Relaxed structures: RuIn3

A uniaxial stress strained RuIn3 along [110]. Positive strain is tensile. The atoms and the rest of the lattice relaxed, so that the only stress is the imposed one.

RuIn3 (P42/mnm), relaxed in vdW-DF (SIESTA):
{"group": "P4_2/mnm", "cell": {"a": 7.233, "c": 7.547}, "sites": [["In", "4c", 0, 0.5, 0], ["In", "8j", 0.1552, 0.8448, 0.2631], ["Ru", "4g", 0.1565, 0.1565, 0.5]]}

RuIn3 (P42/mnm), +0.8% uniaxial strain along [110], relaxed in r2SCAN (our DFT code):
{"group": "Cmmm", "cell": {"a": 9.922, "b": 10.009, "c": 7.269}, "sites": [["In", "4e", 0.25, 0.25, 0], ["In", "4f", 0.25, 0.25, 0.5], ["In", "8n", 0, 0.3454, 0.2368], ["In", "8o", 0.1551, 0, 0.2639], ["Ru", "4g", 0.1562, 0.5, 0], ["Ru", "4j", 0, 0.156, 0.5]]}

RuIn3 (P42/mnm), +0.8% uniaxial strain along [110], relaxed in PBEsol (our DFT code):
{"group": "Cmmm", "cell": {"a": 9.868, "b": 9.953, "c": 7.205}, "sites": [["In", "4e", 0.25, 0.25, 0], ["In", "4f", 0.25, 0.25, 0.5], ["In", "8n", 0, 0.3442, 0.2378], ["In", "8o", 0.1561, 0, 0.2629], ["Ru", "4g", 0.154, 0.5, 0], ["Ru", "4j", 0, 0.154, 0.5]]}

RuIn3 (P42/mnm), +0.8% uniaxial strain along [110], relaxed in rMS-RPBEl (VASP):
{"group": "Cmmm", "cell": {"a": 9.944, "b": 10.029, "c": 7.252}, "sites": [["In", "4e", 0.25, 0.25, 0], ["In", "4f", 0.25, 0.25, 0.5], ["In", "8n", 0, 0.3446, 0.2373], ["In", "8o", 0.1559, 0, 0.2633], ["Ru", "4g", 0.1542, 0.5, 0], ["Ru", "4j", 0, 0.1542, 0.5]]}

RuIn3 (P42/mnm), +0.8% uniaxial strain along [110], relaxed in HISS (our DFT code):
{"group": "Cmmm", "cell": {"a": 9.857, "b": 9.943, "c": 7.198}, "sites": [["In", "4e", 0.25, 0.25, 0], ["In", "4f", 0.25, 0.25, 0.5], ["In", "8n", 0, 0.3458, 0.2372], ["In", "8o", 0.1547, 0, 0.2635], ["Ru", "4g", 0.1556, 0.5, 0], ["Ru", "4j", 0, 0.1555, 0.5]]}

RuIn3 (P42/mnm), +0.8% uniaxial strain along [110], relaxed in vdW-DF (SIESTA):
{"group": "Cmmm", "cell": {"a": 10.223, "b": 10.31, "c": 7.519}, "sites": [["In", "4e", 0.25, 0.25, 0], ["In", "4f", 0.25, 0.25, 0.5], ["In", "8n", 0, 0.3453, 0.2373], ["In", "8o", 0.1551, 0, 0.2634], ["Ru", "4g", 0.1566, 0.5, 0], ["Ru", "4j", 0, 0.1566, 0.5]]}

RuIn3 (P42/mnm), +1.6% uniaxial strain along [110], relaxed in r2SCAN (our DFT code):
{"group": "Cmmm", "cell": {"a": 9.916, "b": 10.089, "c": 7.239}, "sites": [["In", "4e", 0.25, 0.25, 0], ["In", "4f", 0.25, 0.25, 0.5], ["In", "8n", 0, 0.3459, 0.2372], ["In", "8o", 0.155, 0, 0.2641], ["Ru", "4g", 0.1562, 0.5, 0], ["Ru", "4j", 0, 0.1561, 0.5]]}

RuIn3 (P42/mnm), +1.6% uniaxial strain along [110], relaxed in PBEsol (our DFT code):
{"group": "Cmmm", "cell": {"a": 9.862, "b": 10.032, "c": 7.174}, "sites": [["In", "4e", 0.25, 0.25, 0], ["In", "4f", 0.25, 0.25, 0.5], ["In", "8n", 0, 0.3448, 0.2382], ["In", "8o", 0.156, 0, 0.2631], ["Ru", "4g", 0.1541, 0.5, 0], ["Ru", "4j", 0, 0.154, 0.5]]}

RuIn3 (P42/mnm), +1.6% uniaxial strain along [110], relaxed in rMS-RPBEl (VASP):
{"group": "Cmmm", "cell": {"a": 9.942, "b": 10.109, "c": 7.222}, "sites": [["In", "4e", 0.25, 0.25, 0], ["In", "4f", 0.25, 0.25, 0.5], ["In", "8n", 0, 0.3454, 0.2377], ["In", "8o", 0.1555, 0, 0.2635], ["Ru", "4g", 0.1545, 0.5, 0], ["Ru", "4j", 0, 0.1544, 0.5]]}

RuIn3 (P42/mnm), +1.6% uniaxial strain along [110], relaxed in HISS (our DFT code):
{"group": "Cmmm", "cell": {"a": 9.851, "b": 10.022, "c": 7.169}, "sites": [["In", "4e", 0.25, 0.25, 0], ["In", "4f", 0.25, 0.25, 0.5], ["In", "8n", 0, 0.3463, 0.2376], ["In", "8o", 0.1546, 0, 0.2637], ["Ru", "4g", 0.1556, 0.5, 0], ["Ru", "4j", 0, 0.1555, 0.5]]}

RuIn3 (P42/mnm), +1.6% uniaxial strain along [110], relaxed in vdW-DF (SIESTA):
{"group": "Cmmm", "cell": {"a": 10.217, "b": 10.392, "c": 7.49}, "sites": [["In", "4e", 0.25, 0.25, 0], ["In", "4f", 0.25, 0.25, 0.5], ["In", "8n", 0, 0.3459, 0.2377], ["In", "8o", 0.155, 0, 0.2636], ["Ru", "4g", 0.1567, 0.5, 0], ["Ru", "4j", 0, 0.1566, 0.5]]}

RuIn3 (P42/mnm), +2.4% uniaxial strain along [110], relaxed in r2SCAN (our DFT code):
{"group": "Cmmm", "cell": {"a": 9.909, "b": 10.168, "c": 7.21}, "sites": [["In", "4e", 0.25, 0.25, 0], ["In", "4f", 0.25, 0.25, 0.5], ["In", "8n", 0, 0.3464, 0.2376], ["In", "8o", 0.1548, 0, 0.2644], ["Ru", "4g", 0.1563, 0.5, 0], ["Ru", "4j", 0, 0.1561, 0.5]]}

RuIn3 (P42/mnm), +2.4% uniaxial strain along [110], relaxed in PBEsol (our DFT code):
{"group": "Cmmm", "cell": {"a": 9.857, "b": 10.111, "c": 7.143}, "sites": [["In", "4e", 0.25, 0.25, 0], ["In", "4f", 0.25, 0.25, 0.5], ["In", "8n", 0, 0.3453, 0.2386], ["In", "8o", 0.1558, 0, 0.2634], ["Ru", "4g", 0.1541, 0.5, 0], ["Ru", "4j", 0, 0.1541, 0.5]]}

RuIn3 (P42/mnm), +2.4% uniaxial strain along [110], relaxed in rMS-RPBEl (VASP):
{"group": "Cmmm", "cell": {"a": 9.938, "b": 10.188, "c": 7.195}, "sites": [["In", "4e", 0.25, 0.25, 0], ["In", "4f", 0.25, 0.25, 0.5], ["In", "8n", 0, 0.346, 0.2381], ["In", "8o", 0.1552, 0, 0.2636], ["Ru", "4g", 0.1546, 0.5, 0], ["Ru", "4j", 0, 0.1546, 0.5]]}

RuIn3 (P42/mnm), +2.4% uniaxial strain along [110], relaxed in HISS (our DFT code):
{"group": "Cmmm", "cell": {"a": 9.845, "b": 10.101, "c": 7.14}, "sites": [["In", "4e", 0.25, 0.25, 0], ["In", "4f", 0.25, 0.25, 0.5], ["In", "8n", 0, 0.3469, 0.2381], ["In", "8o", 0.1545, 0, 0.264], ["Ru", "4g", 0.1557, 0.5, 0], ["Ru", "4j", 0, 0.1556, 0.5]]}

RuIn3 (P42/mnm), +2.4% uniaxial strain along [110], relaxed in vdW-DF (SIESTA):
{"group": "Cmmm", "cell": {"a": 10.212, "b": 10.473, "c": 7.461}, "sites": [["In", "4e", 0.25, 0.25, 0], ["In", "4f", 0.25, 0.25, 0.5], ["In", "8n", 0, 0.3465, 0.2381], ["In", "8o", 0.1549, 0, 0.2639], ["Ru", "4g", 0.1568, 0.5, 0], ["Ru", "4j", 0, 0.1567, 0.5]]}

RuIn3 (P42/mnm), +2.4% uniaxial strain along [110], other dimensions held, relaxed in r2SCAN (our DFT code):
{"group": "Cmmm", "cell": {"a": 9.93, "b": 10.168, "c": 7.299}, "sites": [["In", "4e", 0.25, 0.25, 0], ["In", "4f", 0.25, 0.25, 0.5], ["In", "8n", 0, 0.346, 0.2367], ["In", "8o", 0.1551, 0, 0.265], ["Ru", "4g", 0.1568, 0.5, 0], ["Ru", "4j", 0, 0.1565, 0.5]]}

RuIn3 (P42/mnm), +2.4% uniaxial strain along [110], other dimensions held, relaxed in PBEsol (our DFT code):
{"group": "Cmmm", "cell": {"a": 9.874, "b": 10.111, "c": 7.236}, "sites": [["In", "4e", 0.25, 0.25, 0], ["In", "4f", 0.25, 0.25, 0.5], ["In", "8n", 0, 0.3448, 0.2377], ["In", "8o", 0.1562, 0, 0.2641], ["Ru", "4g", 0.1546, 0.5, 0], ["Ru", "4j", 0, 0.1544, 0.5]]}

RuIn3 (P42/mnm), +2.4% uniaxial strain along [110], other dimensions held, relaxed in rMS-RPBEl (VASP):
{"group": "Cmmm", "cell": {"a": 9.949, "b": 10.188, "c": 7.281}, "sites": [["In", "4e", 0.25, 0.25, 0], ["In", "4f", 0.25, 0.25, 0.5], ["In", "8n", 0, 0.3457, 0.2374], ["In", "8o", 0.1556, 0, 0.2645], ["Ru", "4g", 0.1551, 0.5, 0], ["Ru", "4j", 0, 0.155, 0.5]]}

RuIn3 (P42/mnm), +2.4% uniaxial strain along [110], other dimensions held, relaxed in HISS (our DFT code):
{"group": "Cmmm", "cell": {"a": 9.864, "b": 10.101, "c": 7.227}, "sites": [["In", "4e", 0.25, 0.25, 0], ["In", "4f", 0.25, 0.25, 0.5], ["In", "8n", 0, 0.3465, 0.2372], ["In", "8o", 0.1548, 0, 0.2646], ["Ru", "4g", 0.1561, 0.5, 0], ["Ru", "4j", 0, 0.1559, 0.5]]}

RuIn3 (P42/mnm), +2.4% uniaxial strain along [110], other dimensions held, relaxed in vdW-DF (SIESTA):
{"group": "Cmmm", "cell": {"a": 10.228, "b": 10.473, "c": 7.547}, "sites": [["In", "4e", 0.25, 0.25, 0], ["In", "4f", 0.25, 0.25, 0.5], ["In", "8n", 0, 0.3461, 0.2374], ["In", "8o", 0.1551, 0, 0.2643], ["Ru", "4g", 0.1573, 0.5, 0], ["Ru", "4j", 0, 0.157, 0.5]]}
